Relaxed structures: Ba3NSb

In Ba3NSb, every Sb atom was replaced by P, As or Bi. Each began in the structure of Ba3NSb, and the atoms and the lattice relaxed within its symmetry.

Ba3NSb (P63/mmc), relaxed in HSE06 (our DFT code):
{"group": "P6_3/mmc", "cell": {"a": 7.595, "c": 6.663}, "sites": [["Ba", "6h", 0.1583, 0.3166, 0.25], ["N", "2a", 0, 0, 0], ["Sb", "2d", "1/3", "2/3", 0.75]]}

Ba3NSb (P63/mmc), relaxed in PBEsol (our DFT code):
{"group": "P6_3/mmc", "cell": {"a": 7.46, "c": 6.575}, "sites": [["Ba", "6h", 0.1606, 0.3212, 0.25], ["N", "2a", 0, 0, 0], ["Sb", "2d", "1/3", "2/3", 0.75]]}

Ba3NSb (P63/mmc), relaxed in optPBE-vdW (VASP):
{"group": "P6_3/mmc", "cell": {"a": 7.608, "c": 6.692}, "sites": [["Ba", "6h", 0.1599, 0.3198, 0.25], ["N", "2a", 0, 0, 0], ["Sb", "2d", "1/3", "2/3", 0.75]]}

Ba3NSb (P63/mmc), relaxed in r2SCAN+SOC (our DFT code):
{"group": "P6_3/mmc", "cell": {"a": 7.591, "c": 6.674}, "sites": [["Ba", "6h", 0.1593, 0.3185, 0.25], ["N", "2a", 0, 0, 0], ["Sb", "2d", "1/3", "2/3", 0.75]]}

Ba3NSb (P63/mmc), relaxed in HISS (our DFT code):
{"group": "P6_3/mmc", "cell": {"a": 7.582, "c": 6.657}, "sites": [["Ba", "6h", 0.1582, 0.3164, 0.25], ["N", "2a", 0, 0, 0], ["Sb", "2d", "1/3", "2/3", 0.75]]}

Ba3NSb (P63/mmc), relaxed in rev-vdW-DF2 (CP2K):
{"group": "P6_3/mmc", "cell": {"a": 7.635, "c": 6.741}, "sites": [["Ba", "6h", 0.1607, 0.3215, 0.25], ["N", "2a", 0, 0, 0], ["Sb", "2d", "1/3", "2/3", 0.75]]}

Ba3NP (P63/mmc), unstable to distortion according to a learned potential, relaxed in PBEsol (our DFT code):
{"group": "P6_3/mmc", "cell": {"a": 7.123, "c": 6.414}, "sites": [["Ba", "6h", 0.1666, 0.3333, 0.25], ["N", "2a", 0, 0, 0], ["P", "2d", "1/3", "2/3", 0.75]]}

Ba3NP (P63/mmc), unstable to distortion according to a learned potential, relaxed in r2SCAN (our DFT code):
{"group": "P6_3/mmc", "cell": {"a": 7.24, "c": 6.513}, "sites": [["Ba", "6h", 0.1654, 0.3308, 0.25], ["N", "2a", 0, 0, 0], ["P", "2d", "1/3", "2/3", 0.75]]}

Ba3NP (P63/mmc), unstable to distortion according to a learned potential, relaxed in optPBE-vdW (VASP):
{"group": "P6_3/mmc", "cell": {"a": 7.27, "c": 6.532}, "sites": [["Ba", "6h", 0.1656, 0.3312, 0.25], ["N", "2a", 0, 0, 0], ["P", "2d", "1/3", "2/3", 0.75]]}

Ba3NP (P63/mmc), unstable to distortion according to a learned potential, relaxed in r2SCAN+SOC (our DFT code):
{"group": "P6_3/mmc", "cell": {"a": 7.239, "c": 6.513}, "sites": [["Ba", "6h", 0.1654, 0.3307, 0.25], ["N", "2a", 0, 0, 0], ["P", "2d", "1/3", "2/3", 0.75]]}

Ba3NP (P63/mmc), unstable to distortion according to a learned potential, relaxed in HISS (our DFT code):
{"group": "P6_3/mmc", "cell": {"a": 7.216, "c": 6.495}, "sites": [["Ba", "6h", 0.1646, 0.3293, 0.25], ["N", "2a", 0, 0, 0], ["P", "2d", "1/3", "2/3", 0.75]]}

Ba3NP (P63/mmc), unstable to distortion according to a learned potential, relaxed in rev-vdW-DF2 (CP2K):
{"group": "P6_3/mmc", "cell": {"a": 7.31, "c": 6.58}, "sites": [["Ba", "6h", 0.1662, 0.3325, 0.25], ["N", "2a", 0, 0, 0], ["P", "2d", "1/3", "2/3", 0.75]]}

Ba3NAs (P63/mmc), unstable to distortion according to a learned potential, relaxed in PBEsol (our DFT code):
{"group": "P6_3/mmc", "cell": {"a": 7.215, "c": 6.464}, "sites": [["As", "2d", "1/3", "2/3", 0.75], ["Ba", "6h", 0.165, 0.33, 0.25], ["N", "2a", 0, 0, 0]]}

Ba3NAs (P63/mmc), unstable to distortion according to a learned potential, relaxed in r2SCAN (our DFT code):
{"group": "P6_3/mmc", "cell": {"a": 7.331, "c": 6.56}, "sites": [["As", "2d", "1/3", "2/3", 0.75], ["Ba", "6h", 0.1638, 0.3276, 0.25], ["N", "2a", 0, 0, 0]]}

Ba3NAs (P63/mmc), unstable to distortion according to a learned potential, relaxed in optPBE-vdW (VASP):
{"group": "P6_3/mmc", "cell": {"a": 7.369, "c": 6.584}, "sites": [["As", "2d", "1/3", "2/3", 0.75], ["Ba", "6h", 0.1639, 0.3278, 0.25], ["N", "2a", 0, 0, 0]]}

Ba3NAs (P63/mmc), unstable to distortion according to a learned potential, relaxed in r2SCAN+SOC (our DFT code):
{"group": "P6_3/mmc", "cell": {"a": 7.33, "c": 6.56}, "sites": [["As", "2d", "1/3", "2/3", 0.75], ["Ba", "6h", 0.1638, 0.3276, 0.25], ["N", "2a", 0, 0, 0]]}

Ba3NAs (P63/mmc), unstable to distortion according to a learned potential, relaxed in HISS (our DFT code):
{"group": "P6_3/mmc", "cell": {"a": 7.318, "c": 6.545}, "sites": [["As", "2d", "1/3", "2/3", 0.75], ["Ba", "6h", 0.1628, 0.3257, 0.25], ["N", "2a", 0, 0, 0]]}

Ba3NAs (P63/mmc), unstable to distortion according to a learned potential, relaxed in rev-vdW-DF2 (CP2K):
{"group": "P6_3/mmc", "cell": {"a": 7.404, "c": 6.626}, "sites": [["As", "2d", "1/3", "2/3", 0.75], ["Ba", "6h", 0.1648, 0.3296, 0.25], ["N", "2a", 0, 0, 0]]}

Ba3NBi (P63/mmc), relaxed in HSE06 (our DFT code):
{"group": "P6_3/mmc", "cell": {"a": 7.689, "c": 6.707}, "sites": [["Ba", "6h", 0.1566, 0.3131, 0.25], ["Bi", "2d", "1/3", "2/3", 0.75], ["N", "2a", 0, 0, 0]]}

Ba3NBi (P63/mmc), relaxed in r2SCAN (our DFT code):
{"group": "P6_3/mmc", "cell": {"a": 7.684, "c": 6.719}, "sites": [["Ba", "6h", 0.1575, 0.315, 0.25], ["Bi", "2d", "1/3", "2/3", 0.75], ["N", "2a", 0, 0, 0]]}

Ba3NBi (P63/mmc), relaxed in optPBE-vdW (VASP):
{"group": "P6_3/mmc", "cell": {"a": 7.697, "c": 6.733}, "sites": [["Ba", "6h", 0.1582, 0.3165, 0.25], ["Bi", "2d", "1/3", "2/3", 0.75], ["N", "2a", 0, 0, 0]]}

Ba3NBi (P63/mmc), relaxed in r2SCAN+SOC (our DFT code):
{"group": "P6_3/mmc", "cell": {"a": 7.683, "c": 6.719}, "sites": [["Ba", "6h", 0.1575, 0.315, 0.25], ["Bi", "2d", "1/3", "2/3", 0.75], ["N", "2a", 0, 0, 0]]}

Ba3NBi (P63/mmc), relaxed in HISS (our DFT code):
{"group": "P6_3/mmc", "cell": {"a": 7.673, "c": 6.698}, "sites": [["Ba", "6h", 0.1565, 0.313, 0.25], ["Bi", "2d", "1/3", "2/3", 0.75], ["N", "2a", 0, 0, 0]]}

Ba3NBi (P63/mmc), relaxed in rev-vdW-DF2 (CP2K):
{"group": "P6_3/mmc", "cell": {"a": 7.74, "c": 6.785}, "sites": [["Ba", "6h", 0.159, 0.3179, 0.25], ["Bi", "2d", "1/3", "2/3", 0.75], ["N", "2a", 0, 0, 0]]}

Ba3NBi (P63/mmc), held on the lattice of Ba3NSb, relaxed in HSE06 (our DFT code):
{"group": "P6_3/mmc", "cell": {"a": 7.595, "c": 6.663}, "sites": [["Ba", "6h", 0.158, 0.316, 0.25], ["Bi", "2d", "1/3", "2/3", 0.75], ["N", "2a", 0, 0, 0]]}

Ba3NBi (P63/mmc), held on the lattice of Ba3NSb, relaxed in PBEsol (our DFT code):
{"group": "P6_3/mmc", "cell": {"a": 7.46, "c": 6.575}, "sites": [["Ba", "6h", 0.1603, 0.3205, 0.25], ["Bi", "2d", "1/3", "2/3", 0.75], ["N", "2a", 0, 0, 0]]}

Ba3NBi (P63/mmc), held on the lattice of Ba3NSb, relaxed in r2SCAN (our DFT code):
{"group": "P6_3/mmc", "cell": {"a": 7.592, "c": 6.674}, "sites": [["Ba", "6h", 0.159, 0.3179, 0.25], ["Bi", "2d", "1/3", "2/3", 0.75], ["N", "2a", 0, 0, 0]]}

Ba3NBi (P63/mmc), held on the lattice of Ba3NSb, relaxed in optPBE-vdW (VASP):
{"group": "P6_3/mmc", "cell": {"a": 7.608, "c": 6.692}, "sites": [["Ba", "6h", 0.1596, 0.3191, 0.25], ["Bi", "2d", "1/3", "2/3", 0.75], ["N", "2a", 0, 0, 0]]}

Ba3NBi (P63/mmc), held on the lattice of Ba3NSb, relaxed in r2SCAN+SOC (our DFT code):
{"group": "P6_3/mmc", "cell": {"a": 7.591, "c": 6.674}, "sites": [["Ba", "6h", 0.1589, 0.3179, 0.25], ["Bi", "2d", "1/3", "2/3", 0.75], ["N", "2a", 0, 0, 0]]}

Ba3NBi (P63/mmc), held on the lattice of Ba3NSb, relaxed in HISS (our DFT code):
{"group": "P6_3/mmc", "cell": {"a": 7.582, "c": 6.657}, "sites": [["Ba", "6h", 0.1579, 0.3158, 0.25], ["Bi", "2d", "1/3", "2/3", 0.75], ["N", "2a", 0, 0, 0]]}

Ba3NBi (P63/mmc), held on the lattice of Ba3NSb, relaxed in rev-vdW-DF2 (CP2K):
{"group": "P6_3/mmc", "cell": {"a": 7.635, "c": 6.741}, "sites": [["Ba", "6h", 0.1605, 0.321, 0.25], ["Bi", "2d", "1/3", "2/3", 0.75], ["N", "2a", 0, 0, 0]]}
